Ca2Cu2Cr2TeS5 (Pm)

This crystal was derived from BaCuCrTe3 (P21/m) by replacing 83.3% of the Te by S in an ordered pattern, then replacing Ba by Ca.

Structure relaxed by r2SCAN in our DFT code. Also run on that structure: G0W0@r2SCAN (VASP).

Computing times, on virtual CPUs of a shared AMD EPYC server
Method | k-points | One run
r2SCAN (our DFT code) | 3×7×3 | 2.8 min on 1 CPU
mBJ (VASP) | 3×7×3 | not given
SCAN+rVV10 (VASP) | 3×7×3 | not given
HSE06 (our DFT code) | 2×4×2 | 2.3 min on 2 CPUs
HSEsol (our DFT code) | 2×4×2 | 2.2 min on 2 CPUs
G0W0@r2SCAN (VASP) | 2×4×2 | not given
PBEsol+DMFT (w2dynamics) | 10×4×4 | not given
One run is the wall time to compute the 12-atom cell from scratch, at fixed geometry with those k-points, plus any analysis of its bands, orbitals and charges, which differs between methods. Semilocal runs correct the energies, forces and stresses of HSE06 (our DFT code) and HSEsol (our DFT code) for a coarse k-mesh, and a single run's time leaves them out. DMFT's k-points and times are for primitive cells, which can have fewer atoms, and one run covers its bands and all the iterations of its loop.

The G0W0@r2SCAN gap is rough, as its basis and k-mesh aren't fully converged. Spin-orbit coupling is left out of the properties listed below, though the crystal holds Te. The formation energy's elemental references include the S8 molecule. Bulk Ca2Cu2Cr2TeS5 was computed with parallel spins. At its relaxed geometry under PBEsol, the lower of two antiparallel starts ends within 15 meV per magnetic atom, so the true order is left open.

Property | Method and value
Band gap (eV) | r2SCAN gives 0.47, G0W0@r2SCAN gives 1.28
Formation energy (eV/atom) | r2SCAN gives −1.165
Spin moment per atom (μB) | r2SCAN gives 0.50
Volume per atom (Å³) | r2SCAN gives 19.42

In r2SCAN the valence edge is mainly S p and Cu d; the conduction edge is mainly Cr d. PBEsol in our DFT code disagrees on the band gap, giving 0.11 eV. LDA in the program GPAW disagrees on the band gap, giving 0.13 eV. Dynamical mean-field theory (PBEsol+DMFT in w2dynamics; U = 4.5 eV and J = 0.7 eV on Cr d; a static U of 3 eV on S p and 2 eV on Te p) describes the paramagnet at 600 K. Such results depend on U and J, and a gap is typically 0.6 eV off. The paramagnet is an insulator, whose states are 20% Cr d just below the gap and 52% just above. It has a gap of about 0.7 eV and unscreened d moments of up to 3.2 μB.

At 0 K, PBEsol in our DFT code finds no imaginary vibration at the zone centre.

data_Ca2Cu2Cr2TeS5
_symmetry_space_group_name_H-M 'Pm'
_symmetry_Int_Tables_number 6
_cell_length_a 7.849
_cell_length_b 3.739
_cell_length_c 8.218
_cell_angle_alpha 90
_cell_angle_beta 104.89
_cell_angle_gamma 90
loop_
_atom_site_label
_atom_site_fract_x
_atom_site_fract_y
_atom_site_fract_z
Cr1 0.6856 0.5 0.1545
Cr2 0.3307 0 0.8332
Cu1 0.0827 0.5 0.5914
Cu2 0.9188 0 0.4124
S1 0.1291 0.5 0.8725
S2 0.8835 0 0.1219
S3 0.5521 0.5 0.8483
Te1 0.4495 0 0.1684
S4 0.7707 0.5 0.472
S5 0.2341 0 0.5239
Ca1 0.1586 0.5 0.2485
Ca2 0.8047 0 0.753